Relaxed structures: TaTi2C3

In TaTi2C3, one C atom in 12 (next to 3 Ta and 3 Ti) was replaced by B, N or P. All runs used one cell of 24 atoms, in which the atoms and the lattice relaxed.

TaTi2C3 (P-3m1), relaxed in r2SCAN:
{"group": "P-3m1", "cell": {"a": 3.1, "c": 7.56}, "sites": [["C", "1a", 0, 0, 0], ["C", "2d", "1/3", "2/3", 0.6696], ["Ta", "1b", 0, 0, 0.5], ["Ti", "2d", "1/3", "2/3", 0.1622]]}

TaTi2C3 (P-3m1), relaxed in r2SCAN+SOC:
{"group": "P-3m1", "cell": {"a": 3.099, "c": 7.561}, "sites": [["C", "1a", 0, 0, 0], ["C", "2d", "1/3", "2/3", 0.3305], ["Ta", "1b", 0, 0, 0.5], ["Ti", "2d", "1/3", "2/3", 0.8378]]}

TaTi2C3 (P-3m1), relaxed in HSE06:
{"group": "P-3m1", "cell": {"a": 3.086, "c": 7.525}, "sites": [["C", "1a", 0, 0, 0], ["C", "2d", "1/3", "2/3", 0.6709], ["Ta", "1b", 0, 0, 0.5], ["Ti", "2d", "1/3", "2/3", 0.1622]]}

TaTi2C3 (P-3m1), relaxed in HISS:
{"group": "P-3m1", "cell": {"a": 3.075, "c": 7.503}, "sites": [["C", "1a", 0, 0, 0], ["C", "2d", "1/3", "2/3", 0.6709], ["Ta", "1b", 0, 0, 0.5], ["Ti", "2d", "1/3", "2/3", 0.1622]]}

B substituting for C (next to 3 Ta and 3 Ti) in TaTi2C3 (P-3m1), 1 in 12, relaxed in r2SCAN:
{"group": "P3m1", "cell": {"a": 6.214, "c": 7.586}, "sites": [["B", "1a", 0, 0, 0.6726], ["C", "1b", "1/3", "2/3", 0.3293], ["C", "1c", "2/3", "1/3", 0.0008], ["C", "3d", 0.1671, 0.3342, 0.0006], ["C", "3d", 0.334, 0.167, 0.3297], ["C", "3d", 0.5002, 0.0005, 0.6692], ["Ta", "1c", "2/3", "1/3", 0.5001], ["Ta", "3d", 0.1673, 0.3345, 0.4988], ["Ti", "1a", 0, 0, 0.1608], ["Ti", "1b", "1/3", "2/3", 0.8378], ["Ti", "3d", 0.0003, 0.5002, 0.1624], ["Ti", "3d", 0.338, 0.169, 0.8388]]}

B substituting for C (next to 3 Ta and 3 Ti) in TaTi2C3 (P-3m1), 1 in 12, relaxed in PBEsol:
{"group": "P3m1", "cell": {"a": 6.172, "c": 7.529}, "sites": [["B", "1a", 0, 0, 0.6738], ["C", "1b", "1/3", "2/3", 0.3282], ["C", "1c", "2/3", "1/3", 0.0007], ["C", "3d", 0.167, 0.334, 0.0004], ["C", "3d", 0.3339, 0.167, 0.3286], ["C", "3d", 0.5002, 0.0004, 0.6703], ["Ta", "1c", "2/3", "1/3", 0.5001], ["Ta", "3d", 0.1675, 0.3351, 0.4984], ["Ti", "1a", 0, 0, 0.1609], ["Ti", "1b", "1/3", "2/3", 0.8376], ["Ti", "3d", 0.0004, 0.5002, 0.1625], ["Ti", "3d", 0.3386, 0.1693, 0.8393]]}

B substituting for C (next to 3 Ta and 3 Ti) in TaTi2C3 (P-3m1), 1 in 12, relaxed in r2SCAN+SOC:
{"group": "P3m1", "cell": {"a": 6.213, "c": 7.584}, "sites": [["B", "1a", 0, 0, 0.6725], ["C", "1b", "1/3", "2/3", 0.3294], ["C", "1c", "2/3", "1/3", 0.0008], ["C", "3d", 0.1671, 0.3342, 0.0006], ["C", "3d", 0.3341, 0.167, 0.3298], ["C", "3d", 0.5002, 0.0005, 0.6691], ["Ta", "1c", "2/3", "1/3", 0.5001], ["Ta", "3d", 0.1673, 0.3345, 0.4988], ["Ti", "1a", 0, 0, 0.1608], ["Ti", "1b", "1/3", "2/3", 0.8378], ["Ti", "3d", 0.0003, 0.5002, 0.1624], ["Ti", "3d", 0.3379, 0.169, 0.8388]]}

B substituting for C (next to 3 Ta and 3 Ti) in TaTi2C3 (P-3m1), 1 in 12, relaxed in HSE06:
{"group": "P3m1", "cell": {"a": 6.186, "c": 7.552}, "sites": [["B", "1a", 0, 0, 0.6734], ["C", "1b", "1/3", "2/3", 0.3282], ["C", "1c", "2/3", "1/3", 0.0008], ["C", "3d", 0.1671, 0.3342, 0.0007], ["C", "3d", 0.3339, 0.167, 0.3286], ["C", "3d", 0.5003, 0.0005, 0.6704], ["Ta", "1c", "2/3", "1/3", 0.5], ["Ta", "3d", 0.1673, 0.3346, 0.4989], ["Ti", "1a", 0, 0, 0.1609], ["Ti", "1b", "1/3", "2/3", 0.8377], ["Ti", "3d", 0.0004, 0.5002, 0.1623], ["Ti", "3d", 0.3382, 0.1691, 0.8389]]}

B substituting for C (next to 3 Ta and 3 Ti) in TaTi2C3 (P-3m1), 1 in 12, relaxed in HISS:
{"group": "P3m1", "cell": {"a": 6.166, "c": 7.529}, "sites": [["B", "1a", 0, 0, 0.6735], ["C", "1b", "1/3", "2/3", 0.3283], ["C", "1c", "2/3", "1/3", 0.0009], ["C", "3d", 0.1672, 0.3344, 0.0007], ["C", "3d", 0.334, 0.167, 0.3285], ["C", "3d", 0.5003, 0.0006, 0.6704], ["Ta", "1c", "2/3", "1/3", 0.5], ["Ta", "3d", 0.1672, 0.3344, 0.499], ["Ti", "1a", 0, 0, 0.1608], ["Ti", "1b", "1/3", "2/3", 0.8379], ["Ti", "3d", 0.0004, 0.5002, 0.1621], ["Ti", "3d", 0.338, 0.169, 0.8388]]}

N substituting for C (next to 3 Ta and 3 Ti) in TaTi2C3 (P-3m1), 1 in 12, relaxed in r2SCAN:
{"group": "P3m1", "cell": {"a": 6.192, "c": 7.549}, "sites": [["C", "1b", "1/3", "2/3", 0.3313], ["C", "1c", "2/3", "1/3", 0.9982], ["C", "3d", 0.0005, 0.5003, 0.6697], ["C", "3d", 0.1661, 0.3322, 0.9989], ["C", "3d", 0.3328, 0.1664, 0.3308], ["N", "1a", 0, 0, 0.668], ["Ta", "1c", "2/3", "1/3", 0.5008], ["Ta", "3d", 0.1678, 0.3355, 0.4977], ["Ti", "1a", 0, 0, 0.1626], ["Ti", "1b", "1/3", "2/3", 0.8375], ["Ti", "3d", 0.0002, 0.5001, 0.1631], ["Ti", "3d", 0.3345, 0.1673, 0.8403]]}

N substituting for C (next to 3 Ta and 3 Ti) in TaTi2C3 (P-3m1), 1 in 12, relaxed in PBEsol:
{"group": "P3m1", "cell": {"a": 6.151, "c": 7.492}, "sites": [["C", "1b", "1/3", "2/3", 0.3301], ["C", "1c", "2/3", "1/3", 0.9985], ["C", "3d", 0.0005, 0.5002, 0.6709], ["C", "3d", 0.1662, 0.3324, 0.9992], ["C", "3d", 0.3329, 0.1665, 0.3295], ["N", "1a", 0, 0, 0.6695], ["Ta", "1c", "2/3", "1/3", 0.5006], ["Ta", "3d", 0.1676, 0.3351, 0.4983], ["Ti", "1a", 0, 0, 0.1626], ["Ti", "1b", "1/3", "2/3", 0.8376], ["Ti", "3d", 0.0001, 0.5001, 0.1629], ["Ti", "3d", 0.3339, 0.167, 0.8396]]}

N substituting for C (next to 3 Ta and 3 Ti) in TaTi2C3 (P-3m1), 1 in 12, relaxed in r2SCAN+SOC:
{"group": "P3m1", "cell": {"a": 6.19, "c": 7.548}, "sites": [["C", "1b", "1/3", "2/3", 0.3314], ["C", "1c", "2/3", "1/3", 0.9981], ["C", "3d", 0.0005, 0.5003, 0.6696], ["C", "3d", 0.1661, 0.3322, 0.9989], ["C", "3d", 0.3328, 0.1664, 0.3309], ["N", "1a", 0, 0, 0.6679], ["Ta", "1c", "2/3", "1/3", 0.5008], ["Ta", "3d", 0.1678, 0.3356, 0.4977], ["Ti", "1a", 0, 0, 0.1626], ["Ti", "1b", "1/3", "2/3", 0.8374], ["Ti", "3d", 0.0003, 0.5001, 0.1631], ["Ti", "3d", 0.3346, 0.1673, 0.8404]]}

N substituting for C (next to 3 Ta and 3 Ti) in TaTi2C3 (P-3m1), 1 in 12, relaxed in HSE06:
{"group": "P3m1", "cell": {"a": 6.162, "c": 7.514}, "sites": [["C", "1b", "1/3", "2/3", 0.3299], ["C", "1c", "2/3", "1/3", 0.998], ["C", "3d", 0.0006, 0.5003, 0.671], ["C", "3d", 0.166, 0.332, 0.9987], ["C", "3d", 0.333, 0.1665, 0.3294], ["N", "1a", 0, 0, 0.6693], ["Ta", "1c", "2/3", "1/3", 0.5008], ["Ta", "3d", 0.1677, 0.3353, 0.4975], ["Ti", "1a", 0, 0, 0.1627], ["Ti", "1b", "1/3", "2/3", 0.8374], ["Ti", "3d", 0.0003, 0.5002, 0.1636], ["Ti", "3d", 0.3346, 0.1673, 0.8405]]}

N substituting for C (next to 3 Ta and 3 Ti) in TaTi2C3 (P-3m1), 1 in 12, relaxed in HISS:
{"group": "P3m1", "cell": {"a": 6.141, "c": 7.492}, "sites": [["C", "1b", "1/3", "2/3", 0.3297], ["C", "1c", "2/3", "1/3", 0.9978], ["C", "3d", 0.0006, 0.5003, 0.671], ["C", "3d", 0.1659, 0.3319, 0.9985], ["C", "3d", 0.333, 0.1665, 0.3294], ["N", "1a", 0, 0, 0.6692], ["Ta", "1c", "2/3", "1/3", 0.5008], ["Ta", "3d", 0.1677, 0.3354, 0.4973], ["Ti", "1a", 0, 0, 0.1627], ["Ti", "1b", "1/3", "2/3", 0.8375], ["Ti", "3d", 0.0004, 0.5002, 0.1638], ["Ti", "3d", 0.3348, 0.1674, 0.8408]]}

P substituting for C (next to 3 Ta and 3 Ti) in TaTi2C3 (P-3m1), 1 in 12, relaxed in r2SCAN:
{"group": "P3m1", "cell": {"a": 6.281, "c": 7.664}, "sites": [["C", "1b", "1/3", "2/3", 0.3231], ["C", "1c", "2/3", "1/3", 0.0055], ["C", "3d", 0.1669, 0.3339, 0], ["C", "3d", 0.3339, 0.167, 0.3291], ["C", "3d", 0.5001, 0.0002, 0.6669], ["P", "1a", 0, 0, 0.6794], ["Ta", "1c", "2/3", "1/3", 0.5014], ["Ta", "3d", 0.1731, 0.3461, 0.4857], ["Ti", "1a", 0, 0, 0.1616], ["Ti", "1b", "1/3", "2/3", 0.8362], ["Ti", "3d", 0.0015, 0.5007, 0.1642], ["Ti", "3d", 0.3525, 0.1762, 0.8518]]}

P substituting for C (next to 3 Ta and 3 Ti) in TaTi2C3 (P-3m1), 1 in 12, relaxed in PBEsol:
{"group": "P3m1", "cell": {"a": 6.238, "c": 7.605}, "sites": [["C", "1b", "1/3", "2/3", 0.3217], ["C", "1c", "2/3", "1/3", 0.0065], ["C", "3d", 0, 0.5, 0.668], ["C", "3d", 0.1669, 0.3338, 0.9998], ["C", "3d", 0.334, 0.167, 0.3279], ["P", "1a", 0, 0, 0.6811], ["Ta", "1c", "2/3", "1/3", 0.5007], ["Ta", "3d", 0.173, 0.346, 0.4858], ["Ti", "1a", 0, 0, 0.1617], ["Ti", "1b", "1/3", "2/3", 0.8363], ["Ti", "3d", 0.0015, 0.5008, 0.164], ["Ti", "3d", 0.3533, 0.1767, 0.8517]]}

P substituting for C (next to 3 Ta and 3 Ti) in TaTi2C3 (P-3m1), 1 in 12, relaxed in r2SCAN+SOC:
{"group": "P3m1", "cell": {"a": 6.278, "c": 7.666}, "sites": [["C", "1b", "1/3", "2/3", 0.3231], ["C", "1c", "2/3", "1/3", 0.0055], ["C", "3d", 0.1669, 0.3337, 0.9999], ["C", "3d", 0.3339, 0.167, 0.3292], ["C", "3d", 0.5001, 0.0001, 0.6667], ["P", "1a", 0, 0, 0.6792], ["Ta", "1c", "2/3", "1/3", 0.5015], ["Ta", "3d", 0.1731, 0.3462, 0.4855], ["Ti", "1a", 0, 0, 0.1617], ["Ti", "1b", "1/3", "2/3", 0.836], ["Ti", "3d", 0.0015, 0.5008, 0.1643], ["Ti", "3d", 0.3524, 0.1762, 0.8521]]}

P substituting for C (next to 3 Ta and 3 Ti) in TaTi2C3 (P-3m1), 1 in 12, relaxed in HSE06:
{"group": "P3m1", "cell": {"a": 6.251, "c": 7.626}, "sites": [["C", "1b", "1/3", "2/3", 0.3217], ["C", "1c", "2/3", "1/3", 0.0053], ["C", "3d", 0.1668, 0.3336, 0.9996], ["C", "3d", 0.3341, 0.167, 0.3277], ["C", "3d", 0.5001, 0.0002, 0.6682], ["P", "1a", 0, 0, 0.6804], ["Ta", "1c", "2/3", "1/3", 0.5013], ["Ta", "3d", 0.173, 0.3461, 0.4857], ["Ti", "1a", 0, 0, 0.1616], ["Ti", "1b", "1/3", "2/3", 0.8362], ["Ti", "3d", 0.0017, 0.5009, 0.1646], ["Ti", "3d", 0.3528, 0.1764, 0.852]]}

P substituting for C (next to 3 Ta and 3 Ti) in TaTi2C3 (P-3m1), 1 in 12, relaxed in HISS:
{"group": "P3m1", "cell": {"a": 6.23, "c": 7.601}, "sites": [["C", "1b", "1/3", "2/3", 0.3218], ["C", "1c", "2/3", "1/3", 0.0049], ["C", "3d", 0.1668, 0.3337, 0.9996], ["C", "3d", 0.3341, 0.167, 0.3276], ["C", "3d", 0.5002, 0.0003, 0.6684], ["P", "1a", 0, 0, 0.6805], ["Ta", "1c", "2/3", "1/3", 0.5011], ["Ta", "3d", 0.173, 0.346, 0.4861], ["Ti", "1a", 0, 0, 0.1615], ["Ti", "1b", "1/3", "2/3", 0.8365], ["Ti", "3d", 0.0018, 0.5009, 0.1646], ["Ti", "3d", 0.3527, 0.1764, 0.8517]]}
